Relaxed structures: Hf4C3N

In Hf4C3N, every Hf atom was replaced by Ti, Zr or Nb. Each began in the structure of Hf4C3N, and the atoms and the lattice relaxed within its symmetry.

Hf4C3N (Cmmm), relaxed in LDA (VASP):
{"group": "Cmmm", "cell": {"a": 6.439, "b": 9.102, "c": 3.219}, "sites": [["C", "2a", 0, 0, 0], ["C", "4f", 0.25, 0.25, 0.5], ["Hf", "4h", 0.2486, 0, 0.5], ["Hf", "4i", 0, 0.2497, 0], ["N", "2b", 0, 0.5, 0]]}

Hf4C3N (Cmmm), relaxed in TM (VASP):
{"group": "Cmmm", "cell": {"a": 6.493, "b": 9.178, "c": 3.245}, "sites": [["C", "2a", 0, 0, 0], ["C", "4f", 0.25, 0.25, 0.5], ["Hf", "4h", 0.2478, 0, 0.5], ["Hf", "4i", 0, 0.2494, 0], ["N", "2b", 0, 0.5, 0]]}

Hf4C3N (Cmmm), relaxed in r2SCAN+SOC (our DFT code):
{"group": "Cmmm", "cell": {"a": 6.52, "b": 9.218, "c": 3.259}, "sites": [["C", "2a", 0, 0, 0], ["C", "4f", 0.25, 0.25, 0.5], ["Hf", "4h", 0.2477, 0, 0.5], ["Hf", "4i", 0, 0.2494, 0], ["N", "2b", 0, 0.5, 0]]}

Ti4C3N (Cmmm), relaxed in r2SCAN (our DFT code):
{"group": "Cmmm", "cell": {"a": 6.089, "b": 8.599, "c": 3.042}, "sites": [["C", "2a", 0, 0, 0], ["C", "4f", 0.25, 0.25, 0.5], ["N", "2b", 0, 0.5, 0], ["Ti", "4h", 0.2487, 0, 0.5], ["Ti", "4i", 0, 0.2504, 0]]}

Ti4C3N (Cmmm), relaxed in PBEsol (our DFT code):
{"group": "Cmmm", "cell": {"a": 6.043, "b": 8.535, "c": 3.019}, "sites": [["C", "2a", 0, 0, 0], ["C", "4f", 0.25, 0.25, 0.5], ["N", "2b", 0, 0.5, 0], ["Ti", "4h", 0.2493, 0, 0.5], ["Ti", "4i", 0, 0.2506, 0]]}

Ti4C3N (Cmmm), relaxed in LDA (VASP):
{"group": "Cmmm", "cell": {"a": 6.003, "b": 8.48, "c": 3.0}, "sites": [["C", "2a", 0, 0, 0], ["C", "4f", 0.25, 0.25, 0.5], ["N", "2b", 0, 0.5, 0], ["Ti", "4h", 0.2496, 0, 0.5], ["Ti", "4i", 0, 0.2507, 0]]}

Ti4C3N (Cmmm), relaxed in TM (VASP):
{"group": "Cmmm", "cell": {"a": 6.081, "b": 8.588, "c": 3.037}, "sites": [["C", "2a", 0, 0, 0], ["C", "4f", 0.25, 0.25, 0.5], ["N", "2b", 0, 0.5, 0], ["Ti", "4h", 0.2486, 0, 0.5], ["Ti", "4i", 0, 0.2503, 0]]}

Ti4C3N (Cmmm), relaxed in r2SCAN+SOC (our DFT code):
{"group": "Cmmm", "cell": {"a": 6.089, "b": 8.599, "c": 3.041}, "sites": [["C", "2a", 0, 0, 0], ["C", "4f", 0.25, 0.25, 0.5], ["N", "2b", 0, 0.5, 0], ["Ti", "4h", 0.2487, 0, 0.5], ["Ti", "4i", 0, 0.2504, 0]]}

Zr4C3N (Cmmm), relaxed in r2SCAN (our DFT code):
{"group": "Cmmm", "cell": {"a": 6.623, "b": 9.36, "c": 3.31}, "sites": [["C", "2a", 0, 0, 0], ["C", "4f", 0.25, 0.25, 0.5], ["N", "2b", 0, 0.5, 0], ["Zr", "4h", 0.2485, 0, 0.5], ["Zr", "4i", 0, 0.2499, 0]]}

Zr4C3N (Cmmm), relaxed in PBEsol (our DFT code):
{"group": "Cmmm", "cell": {"a": 6.566, "b": 9.281, "c": 3.283}, "sites": [["C", "2a", 0, 0, 0], ["C", "4f", 0.25, 0.25, 0.5], ["N", "2b", 0, 0.5, 0], ["Zr", "4h", 0.249, 0, 0.5], ["Zr", "4i", 0, 0.2501, 0]]}

Zr4C3N (Cmmm), relaxed in LDA (VASP):
{"group": "Cmmm", "cell": {"a": 6.536, "b": 9.239, "c": 3.268}, "sites": [["C", "2a", 0, 0, 0], ["C", "4f", 0.25, 0.25, 0.5], ["N", "2b", 0, 0.5, 0], ["Zr", "4h", 0.2493, 0, 0.5], ["Zr", "4i", 0, 0.2502, 0]]}

Zr4C3N (Cmmm), relaxed in TM (VASP):
{"group": "Cmmm", "cell": {"a": 6.601, "b": 9.329, "c": 3.299}, "sites": [["C", "2a", 0, 0, 0], ["C", "4f", 0.25, 0.25, 0.5], ["N", "2b", 0, 0.5, 0], ["Zr", "4h", 0.2485, 0, 0.5], ["Zr", "4i", 0, 0.2498, 0]]}

Zr4C3N (Cmmm), relaxed in r2SCAN+SOC (our DFT code):
{"group": "Cmmm", "cell": {"a": 6.623, "b": 9.361, "c": 3.31}, "sites": [["C", "2a", 0, 0, 0], ["C", "4f", 0.25, 0.25, 0.5], ["N", "2b", 0, 0.5, 0], ["Zr", "4h", 0.2485, 0, 0.5], ["Zr", "4i", 0, 0.2499, 0]]}

Nb4C3N (Cmmm), relaxed in r2SCAN (our DFT code):
{"group": "Cmmm", "cell": {"a": 6.315, "b": 8.948, "c": 3.163}, "sites": [["C", "2a", 0, 0, 0], ["C", "4f", 0.25, 0.25, 0.5], ["N", "2b", 0, 0.5, 0], ["Nb", "4h", 0.2366, 0, 0.5], ["Nb", "4i", 0, 0.2418, 0]]}

Nb4C3N (Cmmm), relaxed in PBEsol (our DFT code):
{"group": "Cmmm", "cell": {"a": 6.273, "b": 8.877, "c": 3.14}, "sites": [["C", "2a", 0, 0, 0], ["C", "4f", 0.25, 0.25, 0.5], ["N", "2b", 0, 0.5, 0], ["Nb", "4h", 0.2379, 0, 0.5], ["Nb", "4i", 0, 0.2436, 0]]}

Nb4C3N (Cmmm), relaxed in LDA (VASP):
{"group": "Cmmm", "cell": {"a": 6.242, "b": 8.834, "c": 3.125}, "sites": [["C", "2a", 0, 0, 0], ["C", "4f", 0.25, 0.25, 0.5], ["N", "2b", 0, 0.5, 0], ["Nb", "4h", 0.2386, 0, 0.5], ["Nb", "4i", 0, 0.2439, 0]]}

Nb4C3N (Cmmm), relaxed in TM (VASP):
{"group": "Cmmm", "cell": {"a": 6.294, "b": 8.912, "c": 3.151}, "sites": [["C", "2a", 0, 0, 0], ["C", "4f", 0.25, 0.25, 0.5], ["N", "2b", 0, 0.5, 0], ["Nb", "4h", 0.2371, 0, 0.5], ["Nb", "4i", 0, 0.2425, 0]]}

Nb4C3N (Cmmm), relaxed in r2SCAN+SOC (our DFT code):
{"group": "Cmmm", "cell": {"a": 6.314, "b": 8.95, "c": 3.163}, "sites": [["C", "2a", 0, 0, 0], ["C", "4f", 0.25, 0.25, 0.5], ["N", "2b", 0, 0.5, 0], ["Nb", "4h", 0.2368, 0, 0.5], ["Nb", "4i", 0, 0.2416, 0]]}

Nb4C3N (Cmmm), held on the lattice of Hf4C3N, relaxed in r2SCAN (our DFT code):
{"group": "Cmmm", "cell": {"a": 6.526, "b": 9.227, "c": 3.262}, "sites": [["C", "2a", 0, 0, 0], ["C", "4f", 0.25, 0.25, 0.5], ["N", "2b", 0, 0.5, 0], ["Nb", "4h", 0.2342, 0, 0.5], ["Nb", "4i", 0, 0.2389, 0]]}

Nb4C3N (Cmmm), held on the lattice of Hf4C3N, relaxed in PBEsol (our DFT code):
{"group": "Cmmm", "cell": {"a": 6.484, "b": 9.165, "c": 3.241}, "sites": [["C", "2a", 0, 0, 0], ["C", "4f", 0.25, 0.25, 0.5], ["N", "2b", 0, 0.5, 0], ["Nb", "4h", 0.235, 0, 0.5], ["Nb", "4i", 0, 0.2404, 0]]}

Nb4C3N (Cmmm), held on the lattice of Hf4C3N, relaxed in LDA (VASP):
{"group": "Cmmm", "cell": {"a": 6.439, "b": 9.102, "c": 3.219}, "sites": [["C", "2a", 0, 0, 0], ["C", "4f", 0.25, 0.25, 0.5], ["N", "2b", 0, 0.5, 0], ["Nb", "4h", 0.2357, 0, 0.5], ["Nb", "4i", 0, 0.2409, 0]]}

Nb4C3N (Cmmm), held on the lattice of Hf4C3N, relaxed in TM (VASP):
{"group": "Cmmm", "cell": {"a": 6.493, "b": 9.179, "c": 3.245}, "sites": [["C", "2a", 0, 0, 0], ["C", "4f", 0.25, 0.25, 0.5], ["N", "2b", 0, 0.5, 0], ["Nb", "4h", 0.2344, 0, 0.5], ["Nb", "4i", 0, 0.2399, 0]]}

Nb4C3N (Cmmm), held on the lattice of Hf4C3N, relaxed in r2SCAN+SOC (our DFT code):
{"group": "Cmmm", "cell": {"a": 6.52, "b": 9.218, "c": 3.258}, "sites": [["C", "2a", 0, 0, 0], ["C", "4f", 0.25, 0.25, 0.5], ["N", "2b", 0, 0.5, 0], ["Nb", "4h", 0.2343, 0, 0.5], ["Nb", "4i", 0, 0.2389, 0]]}
